Relaxed structures: PdNi2Si3

In PdNi2Si3, every Ni atom was replaced by Co, Ru, Ir or Pt. Each began in the structure of PdNi2Si3, and the atoms and the lattice relaxed within its symmetry.

PdPt2Si3 (P4mm), held on the lattice of PdNi2Si3, relaxed in LDA (VASP):
{"group": "P4mm", "cell": {"a": 3.176, "c": 14.343}, "sites": [["Pd", "1b", 0.5, 0.5, 0.111], ["Pd", "1b", 0.5, 0.5, 0.7786], ["Pt", "1a", 0, 0, 0.2215], ["Pt", "1a", 0, 0, 0.5566], ["Pt", "1a", 0, 0, 0.8885], ["Pt", "1b", 0.5, 0.5, 0.4428], ["Si", "1a", 0, 0, 0.0516], ["Si", "1a", 0, 0, 0.3848], ["Si", "1a", 0, 0, 0.7192], ["Si", "1b", 0.5, 0.5, 0.2803], ["Si", "1b", 0.5, 0.5, 0.6163], ["Si", "1b", 0.5, 0.5, 0.9489]]}
